Relaxed structures: MnCN2

In MnCN2, every C atom was replaced by Si or Ge. Each began in the structure of MnCN2, and the atoms and the lattice relaxed within its symmetry.

MnCN2 (R-3m), spin-polarized, relaxed in r2SCAN (VASP):
{"group": "R-3m", "cell": {"a": 3.321, "c": 14.302}, "sites": [["C", "3b", 0, 0, 0.5], ["Mn", "3a", 0, 0, 0], ["N", "6c", 0, 0, 0.4139]]}

MnCN2 (R-3m), spin-polarized, relaxed in PBEsol (VASP):
{"group": "R-3m", "cell": {"a": 3.248, "c": 14.254}, "sites": [["C", "3b", 0, 0, 0.5], ["Mn", "3a", 0, 0, 0], ["N", "6c", 0, 0, 0.413]]}

MnSiN2 (R-3m), spin-polarized, not the ground state, unstable to distortion according to a learned potential, relaxed in PBEsol (VASP):
{"group": "R-3m", "cell": {"a": 2.806, "c": 17.052}, "sites": [["Mn", "3a", 0, 0, 0], ["N", "6c", 0, 0, 0.3964], ["Si", "3b", 0, 0, 0.5]]}

MnGeN2 (R-3m), spin-polarized, not the ground state, relaxed in PBEsol (VASP):
{"group": "R-3m", "cell": {"a": 2.853, "c": 17.673}, "sites": [["Ge", "3b", 0, 0, 0.5], ["Mn", "3a", 0, 0, 0], ["N", "6c", 0, 0, 0.3918]]}

MnSiN2 (R-3m), held on the lattice of MnCN2, spin-polarized, relaxed in r2SCAN (VASP):
{"group": "R-3m", "cell": {"a": 3.321, "c": 14.302}, "sites": [["Mn", "3a", 0, 0, 0], ["N", "6c", 0, 0, 0.3868], ["Si", "3b", 0, 0, 0.5]]}

MnSiN2 (R-3m), held on the lattice of MnCN2, spin-polarized, relaxed in PBEsol (VASP):
{"group": "R-3m", "cell": {"a": 3.248, "c": 14.254}, "sites": [["Mn", "3a", 0, 0, 0], ["N", "6c", 0, 0, 0.3843], ["Si", "3b", 0, 0, 0.5]]}
